Relaxed structures: V2MnFe

In V2MnFe, every V atom was replaced by Cr, Nb, Ta or W. Each began in the structure of V2MnFe, and the atoms and the lattice relaxed within its symmetry.

Ta2MnFe (P4/mmm), spin-polarized, relaxed in PBE:
{"group": "P4/mmm", "cell": {"a": 3.068, "c": 6.097}, "sites": [["Fe", "1a", 0, 0, 0], ["Mn", "1b", 0, 0, 0.5], ["Ta", "2h", 0.5, 0.5, 0.2506]]}

W2MnFe (P4/mmm), held on the lattice of V2MnFe, spin-polarized, relaxed in PBE:
{"group": "P4/mmm", "cell": {"a": 2.879, "c": 5.718}, "sites": [["Fe", "1a", 0, 0, 0], ["Mn", "1b", 0, 0, 0.5], ["W", "2h", 0.5, 0.5, 0.2495]]}
